Tetragonal CsRbNbCl4Br2 from first principles

This crystal was modelled from Rb2NbCl4Br2 (I4/mmm) by replacing 50% of the Rb by Cs in an ordered pattern.

r2SCAN: meta-GGA DFT (VASP), gave the structure
PBEsol: plane-wave DFT (VASP), relaxed for itself
PET-OMat-S: machine-learned potential, relaxed for itself

Computing times, on virtual CPUs of a shared Intel Xeon server
Method | k-points | One run
r2SCAN (VASP) | 6×6×6 | not given
PBEsol (VASP) | 6×6×6 | not given
TPSS (VASP) | 6×6×6 | not given
PET-OMat-S | n/a | under 1 s on 1 CPU
PBEsol+DMFT (w2dynamics) | 6×6×6 | 17 min on 8 CPUs
One run is the wall time to compute the 9-atom cell from scratch, at fixed geometry with those k-points, plus any analysis of its bands, orbitals and charges, which differs between methods. DMFT's k-points and times are for primitive cells, which can have fewer atoms, and one run covers its bands and all the iterations of its loop.

The formation energy's elemental references include the Br2 molecule. The density of states is a broadened average over interpolated bands, and can be 20% or more from the value at the Fermi level itself. The k-mesh alone can make changes of about 3% in the density of states, so its trend here is hardly resolved.

The crystal is tetragonal (I-4m2). Its primitive cell in extended XYZ format, in Å:
9
Lattice="-3.6851 3.6851 5.1842 3.6851 -3.6851 5.1842 3.6851 3.6851 -5.1842" pbc="T T T"
Cl 1.708 1.708 0
Cl 1.977 1.977 5.184
Cl 1.977 -1.977 5.184
Cl -1.977 1.977 5.184
Br 0 0 2.587
Br 0 0 7.782
Cs 0 3.685 2.592
Rb 3.685 0 2.592
Nb 0 0 0

At 0 K, PBEsol finds no imaginary vibration at the zone centre, though PET-OMat-S finds a vibration that is very soft or unstable.

Property | r2SCAN | PBEsol | PET-OMat-S
Formation energy (eV/atom) | −1.823 | −1.622 | −1.711
Volume per atom (Å³) | 31.29 | 29.93 | 34.10
Bulk modulus (GPa) | 13 | 13 | 9
Density of states within 0.4 eV of E_F (states/eV per atom) | 0.82 | 0.78 | n/a
Shear modulus (GPa) | 7 | 7 | 3
Debye temperature from elasticity (K) | 146 | 144 | 100

It has no band gap in r2SCAN, and the states at the Fermi level are mainly Nb d. The hybrid HSE06 in the program VASP has no result, as it failed a test of convergence. The hybrid HSE12s in the program VASP has no result, as it failed a test of convergence. Dynamical mean-field theory (PBEsol+DMFT in w2dynamics; U = 3.1 eV and J = 0.48 eV on Nb d; a static U of 3 eV on Br p and 4 eV on Cl p) describes the paramagnet at 600 K. Such results depend on U and J, and some true Mott insulators stay metals. The paramagnet is a bad metal, in which d electrons of Nb scatter too strongly to form quasiparticles, so it has no mass enhancement. It has unscreened d moments of up to 0.9 μB.